Relaxed structures: La2FePdO6

Films of La2FePdO6 with (11-20) faces were cut to different thicknesses. Each has the bulk's composition, and bare surfaces. The in-plane lattice was held at the bulk's, and all atoms relaxed.

La2FePdO6 (R-3), spin-polarized, not the ground state, relaxed in PBEsol:
{"group": "R-3", "cell": {"a": 5.646, "c": 13.08}, "sites": [["Fe", "3a", 0, 0, 0], ["La", "6c", 0, 0, 0.248], ["O", "18f", 0.0222, 0.4316, 0.7499], ["Pd", "3b", 0, 0, 0.5]]}

The (11-20) surface of La2FePdO6 (R-3), 5.6 Å film, spin-polarized, not the ground state, relaxed in r2SCAN:
20
Lattice="5.5291 0.0395 0 -0.361 7.9182 0 0 0 18.3845" pbc="T T F"
O 0.651 7.882 6.805
O 4.234 3.902 6.863
Pd 2.786 0.029 7.725
La 0.027 1.959 7.746
La -0.273 6.013 7.788
Fe 2.787 3.972 7.854
O 2.507 2.046 8.003
O 2.796 5.893 7.952
O 1.06 4.088 8.342
O 4.511 0.14 8.76
O 3.603 3.878 9.625
O 1.163 7.809 10.042
O 0.077 1.932 10.382
O 4.957 6.043 10.432
Fe 5.326 0.047 10.53
La 2.557 2.02 10.639
La 2.496 5.884 10.596
Pd 5.327 3.99 10.659
O 3.879 0.116 11.522
O 1.572 4.016 11.58

The (11-20) surface of La2FePdO6 (R-3), 5.6 Å film, spin-polarized, not the ground state, relaxed in PBEsol:
20
Lattice="5.4433 -0.0003 0 -0.4117 7.8315 0 0 0 18.3845" pbc="T T F"
O 0.602 7.808 6.768
O 4.217 3.676 6.854
O 2.731 5.744 7.313
La -0.277 5.858 7.56
Pd 2.343 7.722 7.74
La 0.008 1.843 7.815
Fe 2.742 3.931 7.791
O 2.56 1.934 8.141
O 1.051 4.036 8.337
O 4.051 7.614 8.799
O 3.496 4.133 9.586
O 1.053 7.711 10.047
O -0.044 1.982 10.244
La 2.508 2.073 10.57
Pd 5.204 4.025 10.644
Fe 4.806 7.816 10.594
La 2.381 5.889 10.825
O 4.817 6.002 11.071
O 3.742 0.239 11.531
O 1.502 3.939 11.617

The (11-20) surface of La2FePdO6 (R-3), 8.5 Å film, spin-polarized, not the ground state, relaxed in r2SCAN:
30
Lattice="5.5291 0.0395 0 -0.361 7.9182 0 0 0 21.2074" pbc="T T F"
O 0.804 7.89 6.697
O 4.426 3.772 6.835
O 2.961 5.835 7.379
La -0.108 5.973 7.56
La 0.144 1.862 7.723
Fe 2.928 4 7.742
Pd 2.571 7.855 7.674
O 2.709 1.987 8.034
O 1.224 4.103 8.263
O 4.269 7.768 8.81
O 3.623 4.088 9.581
O 1.204 7.656 9.731
O 0.145 1.99 10.141
La 2.634 2.006 10.481
Fe 0 0 10.604
Pd -0.18 3.959 10.604
La 2.535 5.951 10.726
O 5.023 5.968 11.067
O 3.964 0.302 11.476
O 1.545 3.87 11.626
O 0.899 0.189 12.397
O 3.945 3.855 12.944
O 2.459 5.971 13.173
Pd 2.597 0.103 13.533
Fe 2.241 3.958 13.465
La 5.025 6.095 13.484
La 5.277 1.985 13.648
O 2.207 2.123 13.828
O 0.742 4.186 14.372
O 4.365 0.068 14.51

The (11-20) surface of La2FePdO6 (R-3), 8.5 Å film, spin-polarized, not the ground state, relaxed in PBEsol:
30
Lattice="5.4433 -0.0003 0 -0.4117 7.8315 0 0 0 21.2074" pbc="T T F"
O 0.73 7.77 6.688
O 4.338 3.661 6.811
O 2.852 5.713 7.275
La -0.153 5.849 7.543
La 0.108 1.796 7.713
Fe 2.846 3.902 7.724
Pd 2.474 7.691 7.675
O 2.67 1.904 8.045
O 1.159 4.001 8.285
O 4.151 7.564 8.815
O 3.544 4.062 9.559
O 1.147 7.578 9.76
O 0.091 1.962 10.101
La 2.58 1.963 10.462
Fe 0 0 10.604
Pd -0.206 3.916 10.604
La 2.452 5.868 10.746
O 4.94 5.87 11.106
O 3.884 0.253 11.448
O 1.487 3.769 11.648
O 0.881 0.268 12.393
O 3.873 3.83 12.923
O 2.362 5.927 13.162
Pd 2.558 0.14 13.533
Fe 2.186 3.929 13.483
La 4.924 6.035 13.494
La 5.185 1.982 13.664
O 2.18 2.119 13.932
O 0.693 4.171 14.396
O 4.302 0.062 14.519

The (11-20) surface of La2FePdO6 (R-3), 11.3 Å film, spin-polarized, not the ground state, relaxed in r2SCAN:
40
Lattice="5.5291 0.0395 0 -0.361 7.9182 0 0 0 24.0302" pbc="T T F"
O 1.106 0.022 6.719
O 4.406 3.874 6.849
O 2.888 5.893 7.611
Pd 2.892 0.027 7.662
La 0.116 1.943 7.739
La -0.132 6.04 7.662
Fe 2.898 4.033 7.798
O 2.648 2.082 7.969
O 1.172 4.165 8.508
O 4.218 7.909 8.826
O 3.715 4.032 9.572
O 1.273 7.666 9.677
O 0.192 1.973 10.207
La 2.704 1.984 10.477
Fe 0.034 0.01 10.589
Pd -0.095 3.946 10.596
La 2.585 5.929 10.617
O 5.1 5.983 10.936
O 3.96 0.287 11.579
O 1.614 3.843 11.655
O 0.97 0.136 12.375
O 4.154 3.731 12.451
O 2.652 5.953 13.094
Pd 2.679 0.033 13.434
Fe 2.55 3.969 13.441
La 5.167 6.007 13.413
La 5.409 2.034 13.553
O 2.393 2.006 13.823
O 0.95 4.231 14.354
O 4.037 7.905 14.458
O 3.535 4.028 15.204
O 1.052 7.732 15.522
O -0.063 1.897 16.061
Fe 4.854 7.903 16.232
La 2.468 2.036 16.291
Pd 5.221 3.991 16.368
La 2.355 5.857 16.368
O 4.864 6.044 16.419
O 3.707 0.144 17.181
O 1.478 3.957 17.311

The (11-20) surface of La2FePdO6 (R-3), 11.3 Å film, spin-polarized, not the ground state, relaxed in PBEsol:
40
Lattice="5.4433 -0.0003 0 -0.4117 7.8315 0 0 0 24.0302" pbc="T T F"
O 0.807 7.734 6.65
O 4.429 3.625 6.761
O 2.929 5.676 7.24
La -0.074 5.808 7.499
Pd 2.556 7.662 7.626
La 0.2 1.763 7.681
Fe 2.933 3.859 7.679
O 2.751 1.881 7.994
O 1.252 3.977 8.29
O 4.232 7.53 8.774
O 3.677 4.025 9.488
O 1.256 7.578 9.73
O 0.188 1.919 10.07
La 2.696 1.95 10.437
Pd -0.075 3.882 10.55
Fe -0.325 7.803 10.548
La 2.546 5.82 10.634
O 5.057 5.845 11.016
O 3.978 0.221 11.425
O 1.586 3.704 11.662
O 0.93 0.211 12.368
O 3.981 3.695 12.605
O 2.491 5.902 13.014
La 5.001 5.927 13.397
Pd 2.59 0.034 13.481
Fe 2.429 3.944 13.482
La 5.263 1.965 13.593
O 2.328 1.997 13.96
O 0.848 4.169 14.3
O 3.87 7.722 14.543
O 3.316 4.216 15.257
O 0.852 7.77 15.74
O 5.208 2.035 16.036
La 2.315 2.152 16.35
Fe 5.026 0.057 16.352
Pd 4.991 4.085 16.404
La 2.178 5.939 16.532
O 4.618 6.071 16.79
O 3.53 0.29 17.269
O 1.297 4.013 17.38
